Relaxed structures from a DFT study of interstitial Li in GeSi (F-43m); ordered model

They can include metastable forms, forms that only their symmetry keeps from distorting, and reference structures, such as a clean host or a free molecule. Many lattices were held, and may come from another functional.

A supercell with the defect (32 Ge, 1 Li and 32 Si atoms, charge +1), relaxed in r2SCAN:
65
Lattice="0 11.1066 0 -11.1066 0 0 0 0 11.1066" pbc="T T T"
Ge -8.284 2.822 0.046
Ge -2.781 2.783 0.008
Ge -0.008 5.556 0.008
Ge -8.323 8.325 0.008
Ge -5.549 11.098 0.008
Ge -0.046 11.06 0.046
Si -9.718 1.387 1.412
Si -4.165 1.387 1.388
Si -6.907 4.198 1.423
Si -1.392 4.167 1.392
Si -9.718 6.941 1.388
Si -4.165 6.941 1.392
Si -6.939 9.714 1.392
Si -1.423 9.683 1.423
Ge -2.785 0.005 2.786
Ge -5.545 2.77 2.786
Ge -0.008 2.783 2.781
Ge -8.336 5.561 2.786
Ge -2.778 5.554 2.778
Ge -11.101 8.32 2.786
Ge -5.552 8.328 2.778
Ge -8.323 11.098 2.781
Si -6.942 1.387 4.165
Si -1.388 1.387 4.165
Si -9.718 4.163 4.165
Si -4.165 4.168 4.165
Si -6.938 6.941 4.165
Si -1.392 6.941 4.165
Si -9.718 9.718 4.165
Si -4.165 9.713 4.165
Ge -5.545 0.005 5.545
Ge -8.322 2.783 5.55
Ge -2.785 2.77 5.545
Ge -11.101 5.561 5.545
Ge -8.336 8.32 5.545
Ge -0.008 11.098 5.55
Ge -5.552 5.553 5.552
Ge -2.778 8.328 5.553
Si -9.718 1.387 6.918
Si -4.165 1.387 6.943
Si -6.939 4.167 6.939
Si -1.423 4.198 6.908
Si -9.718 6.941 6.943
Si -4.165 6.941 6.938
Si -6.907 9.683 6.908
Si -1.391 9.714 6.939
Ge -5.549 2.783 8.323
Ge -0.046 2.822 8.284
Ge -8.322 5.557 8.323
Ge -2.785 5.561 8.336
Ge -5.545 8.32 8.336
Ge -0.008 8.325 8.323
Ge -8.284 11.06 8.284
Ge -2.781 11.098 8.323
Li -9.718 1.388 9.718
Si -6.918 1.387 9.719
Si -1.412 1.387 9.719
Si -9.718 4.188 9.719
Si -4.165 4.163 9.719
Si -6.942 6.941 9.719
Si -1.388 6.941 9.719
Si -9.718 9.694 9.719
Si -4.165 9.718 9.719
Ge -5.545 5.561 11.101
Ge -2.785 8.32 11.101

A supercell with the defect (108 Ge, 1 Li and 108 Si atoms, charge +1), relaxed in r2SCAN:
217
Lattice="0 16.6599 0 -16.6599 0 0 0 0 16.6599" pbc="T T T"
Ge -5.556 -0.001 0.001
Ge -13.836 2.823 0.046
Ge -8.327 2.777 0
Ge -2.784 2.785 0.008
Ge -5.554 5.555 0.001
Ge -0.008 5.561 0.008
Ge -13.882 8.333 0
Ge -8.327 8.332 -0.001
Ge -2.778 8.331 0.001
Ge -11.104 11.105 0.001
Ge -5.556 11.104 -0.001
Ge 0 11.104 0.001
Ge -13.875 13.875 0.008
Ge -8.328 13.881 0.001
Ge -0.049 16.61 0.049
Ge -11.098 16.652 0.008
Si -15.273 1.387 1.415
Si -9.713 1.389 1.39
Si -4.171 1.387 1.39
Si -12.457 4.202 1.425
Si -6.941 4.166 1.39
Si -1.393 4.168 1.393
Si -15.271 6.947 1.39
Si -9.713 6.947 1.392
Si -4.166 6.942 1.389
Si -12.494 9.718 1.39
Si -6.942 9.717 1.39
Si -1.39 9.717 1.39
Si -15.273 12.488 1.39
Si -9.718 12.493 1.389
Si -4.172 12.487 1.393
Si -1.428 15.231 1.429
Si -12.491 15.267 1.393
Si -6.943 15.27 1.39
Ge -8.328 -0.001 2.778
Ge -2.79 0.006 2.79
Ge -11.094 2.771 2.788
Ge -5.555 2.778 2.778
Ge -0.008 2.785 2.785
Ge -13.889 5.566 2.788
Ge -8.327 5.555 2.777
Ge -2.78 5.557 2.78
Ge -11.105 8.332 2.777
Ge -5.554 8.33 2.777
Ge -0.001 8.331 2.778
Ge -13.881 11.105 2.778
Ge -8.329 11.106 2.777
Ge -2.778 11.104 2.778
Ge -16.654 13.87 2.79
Ge -11.103 13.88 2.78
Ge -5.556 13.882 2.778
Ge -13.875 16.652 2.785
Si -12.494 1.389 4.171
Si -6.942 1.388 4.166
Si -1.39 1.387 4.172
Si -15.271 4.166 4.171
Si -9.712 4.168 4.171
Si -4.166 4.165 4.167
Si -12.492 6.947 4.171
Si -6.941 6.942 4.166
Si -1.389 6.942 4.167
Si -15.272 9.718 4.166
Si -9.718 9.719 4.166
Si -4.167 9.717 4.167
Si -12.495 12.493 4.167
Si -6.943 12.493 4.167
Si -1.393 12.487 4.172
Si -15.273 15.27 4.172
Si -9.718 15.271 4.167
Si -4.172 15.267 4.172
Ge -11.104 -0.001 5.554
Ge -5.556 0.001 5.556
Ge 0 -0.001 5.556
Ge -13.882 2.777 5.556
Ge -8.327 2.777 5.555
Ge -2.778 2.778 5.555
Ge -11.105 5.555 5.555
Ge -5.553 5.554 5.553
Ge -0.001 5.555 5.554
Ge -13.883 8.332 5.555
Ge -8.329 8.331 5.553
Ge -2.777 8.33 5.554
Ge -11.105 11.106 5.553
Ge -5.554 11.106 5.554
Ge 0.001 11.104 5.556
Ge -13.881 13.881 5.555
Ge -8.329 13.883 5.554
Ge -2.778 13.882 5.556
Si -15.272 1.388 6.942
Si -9.717 1.388 6.942
Si -4.166 1.388 6.942
Si -12.494 4.166 6.942
Si -6.942 4.166 6.942
Si -1.39 4.166 6.942
Si -15.272 6.942 6.942
Si -9.717 6.942 6.942
Si -4.166 6.942 6.941
Si -12.494 9.718 6.942
Si -6.942 9.718 6.942
Si -1.39 9.718 6.942
Si -15.272 12.494 6.942
Si -9.718 12.493 6.941
Si -4.167 12.493 6.943
Si -12.494 15.27 6.942
Si -6.942 15.27 6.942
Si -1.39 15.27 6.943
Ge -13.882 0 8.327
Ge -8.327 0.001 8.328
Ge -2.778 -0.001 8.328
Ge -11.104 2.779 8.328
Ge -5.555 2.777 8.327
Ge 0 2.777 8.327
Ge -13.881 5.556 8.328
Ge -8.329 5.555 8.329
Ge -2.777 5.555 8.328
Ge -11.105 8.331 8.329
Ge -5.553 8.331 8.329
Ge 0.001 8.332 8.328
Ge -13.883 11.105 8.327
Ge -8.329 11.107 8.329
Ge -2.777 11.106 8.329
Ge -11.105 13.883 8.328
Ge -5.554 13.883 8.329
Ge -0.001 13.881 8.328
Si -12.494 1.388 9.712
Si -6.942 1.388 9.718
Si -1.389 1.389 9.713
Si -15.272 4.166 9.712
Si -9.717 4.165 9.717
Si -4.171 4.168 9.713
Si -12.494 6.943 9.717
Si -6.942 6.942 9.717
Si -1.392 6.947 9.713
Si -15.272 9.718 9.718
Si -9.717 9.717 9.717
Si -4.166 9.719 9.718
Si -12.492 12.489 9.713
Si -6.941 12.493 9.718
Si -1.389 12.493 9.718
Si -15.271 15.27 9.713
Si -9.713 15.268 9.713
Si -4.166 15.271 9.718
Ge -11.094 0.008 11.094
Ge -5.554 -0.001 11.104
Ge -13.874 2.786 11.098
Ge -8.327 2.779 11.104
Ge -2.788 2.771 11.094
Ge -16.652 5.566 11.094
Ge -11.101 5.558 11.102
Ge -5.555 5.555 11.105
Ge -13.881 8.332 11.104
Ge -8.329 8.331 11.105
Ge -2.777 8.332 11.105
Ge -11.105 11.105 11.105
Ge -5.553 11.106 11.106
Ge -0.001 11.105 11.104
Ge -13.889 13.872 11.094
Ge -8.327 13.883 11.105
Ge -2.78 13.88 11.103
Ge -0.008 16.652 11.099
Si -15.271 1.389 12.468
Si -9.712 1.388 12.494
Si -4.171 1.389 12.494
Si -12.49 4.17 12.49
Si -6.942 4.166 12.494
Si -1.425 4.202 12.458
Si -15.272 6.948 12.494
Si -9.717 6.943 12.494
Si -4.171 6.947 12.492
Si -12.494 9.718 12.494
Si -6.942 9.718 12.494
Si -1.39 9.718 12.494
Si -15.271 12.489 12.494
Si -9.712 12.489 12.492
Si -4.166 12.493 12.495
Si -12.457 15.234 12.458
Si -6.941 15.27 12.494
Si -1.393 15.267 12.491
Ge -0.046 2.823 13.837
Ge -13.836 16.614 13.837
Ge -8.327 0 13.882
Ge -11.098 2.786 13.874
Ge -5.556 2.777 13.882
Ge -13.874 5.562 13.874
Ge -8.327 5.556 13.881
Ge -2.788 5.566 13.889
Ge -11.104 8.332 13.881
Ge -5.555 8.332 13.883
Ge 0 8.333 13.882
Ge -13.882 11.104 13.882
Ge -8.327 11.105 13.883
Ge -2.778 11.105 13.881
Ge -11.094 13.872 13.889
Ge -5.555 13.881 13.881
Ge -0.008 13.875 13.875
Ge -2.784 16.652 13.875
Li -15.272 1.388 15.272
Si -12.468 1.389 15.271
Si -6.942 1.388 15.272
Si -1.414 1.387 15.273
Si -15.271 4.192 15.271
Si -9.712 4.166 15.272
Si -4.171 4.166 15.271
Si -12.494 6.948 15.272
Si -6.942 6.942 15.272
Si -1.389 6.947 15.271
Si -15.272 9.718 15.272
Si -9.717 9.718 15.272
Si -4.166 9.718 15.272
Si -12.494 12.489 15.271
Si -6.942 12.494 15.272
Si -1.39 12.488 15.273
Si -15.273 15.245 15.273
Si -9.713 15.27 15.271
Si -4.171 15.27 15.273
Ge -11.094 5.566 16.652
Ge -2.79 13.87 16.654

A supercell with the defect (32 Ge, 1 Li and 32 Si atoms, charge +1), relaxed in HSE06 with r2SCAN's correction to the forces for the k-mesh:
65
Lattice="0 11.0927 0 -11.0927 0 0 0 0 11.0927" pbc="T T T"
Ge -8.273 2.82 0.045
Ge -2.775 2.781 0.007
Ge -0.007 5.55 0.007
Ge -8.311 8.317 0.007
Ge -0.045 11.048 0.045
Ge -5.542 11.086 0.007
Si -9.707 1.386 1.409
Si -4.16 1.386 1.386
Si -6.899 4.194 1.423
Si -1.39 4.162 1.391
Si -9.707 6.932 1.386
Si -4.16 6.932 1.391
Si -6.93 9.702 1.391
Si -1.422 9.67 1.422
Ge -2.781 0.006 2.782
Ge -5.537 2.768 2.782
Ge -0.006 2.781 2.776
Ge -2.773 5.548 2.774
Ge -8.325 5.556 2.782
Ge -11.086 8.311 2.781
Ge -5.544 8.319 2.774
Ge -8.311 11.086 2.776
Si -6.935 1.385 4.161
Si -1.386 1.386 4.161
Si -9.707 4.157 4.161
Si -4.161 4.163 4.161
Si -6.93 6.932 4.161
Si -1.391 6.932 4.161
Si -9.707 9.707 4.161
Si -4.16 9.701 4.161
Ge -5.537 0.006 5.537
Ge -8.311 2.781 5.543
Ge -2.781 2.768 5.537
Ge -5.545 5.548 5.545
Ge -11.086 5.556 5.537
Ge -8.325 8.311 5.537
Ge -2.773 8.319 5.545
Ge -0.006 11.086 5.543
Si -9.707 1.386 6.912
Si -4.16 1.385 6.935
Si -6.931 4.161 6.931
Si -1.422 4.194 6.899
Si -9.707 6.932 6.935
Si -4.16 6.932 6.93
Si -6.899 9.67 6.899
Si -1.39 9.702 6.931
Ge -5.542 2.781 8.312
Ge -0.045 2.82 8.273
Ge -8.311 5.55 8.312
Ge -2.781 5.556 8.325
Ge -5.537 8.311 8.325
Ge -0.006 8.317 8.312
Ge -8.272 11.048 8.273
Ge -2.775 11.086 8.312
Li -9.706 1.387 9.706
Si -6.912 1.386 9.707
Si -1.409 1.386 9.707
Si -9.707 4.181 9.707
Si -4.16 4.157 9.707
Si -6.935 6.932 9.707
Si -1.386 6.932 9.707
Si -9.707 9.684 9.707
Si -4.16 9.706 9.707
Ge -5.537 5.556 11.086
Ge -2.781 8.311 11.086

A supercell with the defect (32 Ge, 1 Li and 32 Si atoms, charge +1), relaxed in PBEsol with r2SCAN's correction to the forces for the k-mesh:
65
Lattice="0 11.1205 0 -11.1205 0 0 0 0 11.1205" pbc="T T T"
Ge -8.291 2.829 0.049
Ge -2.782 2.787 0.007
Ge -0.006 5.563 0.007
Ge -8.333 8.338 0.006
Ge -5.557 11.113 0.007
Ge -0.049 11.072 0.049
Si -9.731 1.389 1.41
Si -4.171 1.389 1.389
Si -6.912 4.208 1.429
Si -1.394 4.172 1.394
Si -9.731 6.95 1.389
Si -4.171 6.949 1.395
Si -6.948 9.726 1.394
Si -1.429 9.691 1.429
Ge -2.789 0.007 2.79
Ge -5.55 2.774 2.789
Ge -0.006 2.787 2.782
Ge -8.347 5.57 2.789
Ge -2.781 5.562 2.781
Ge -11.112 8.331 2.79
Ge -5.559 8.34 2.781
Ge -8.333 11.114 2.782
Si -6.953 1.389 4.171
Si -1.388 1.389 4.171
Si -9.731 4.167 4.171
Si -4.171 4.173 4.171
Si -6.947 6.949 4.171
Si -1.395 6.949 4.171
Si -9.731 9.732 4.171
Si -4.171 9.725 4.171
Ge -11.112 5.57 5.55
Ge -5.55 0.008 5.55
Ge -8.333 2.787 5.558
Ge -2.789 2.774 5.55
Ge -5.559 5.561 5.559
Ge -8.347 8.331 5.55
Ge -2.78 8.34 5.559
Ge -0.006 11.114 5.557
Si -9.731 1.389 6.932
Si -6.948 4.172 6.948
Si -1.428 4.208 6.913
Si -4.171 6.949 6.947
Si -6.912 9.692 6.913
Si -1.394 9.726 6.948
Si -4.171 1.389 6.954
Si -9.731 6.95 6.954
Ge -5.557 2.787 8.334
Ge -0.048 2.83 8.291
Ge -8.333 5.563 8.333
Ge -2.789 5.57 8.347
Ge -5.55 8.331 8.347
Ge -0.006 8.338 8.333
Ge -8.291 11.072 8.291
Ge -2.782 11.114 8.333
Li -9.729 1.391 9.729
Si -6.931 1.389 9.732
Si -1.41 1.389 9.731
Si -9.731 4.189 9.732
Si -4.17 4.167 9.731
Si -6.953 6.95 9.731
Si -1.388 6.949 9.731
Si -9.731 9.71 9.731
Si -4.171 9.732 9.731
Ge -5.55 5.57 11.112
Ge -2.789 8.331 11.113
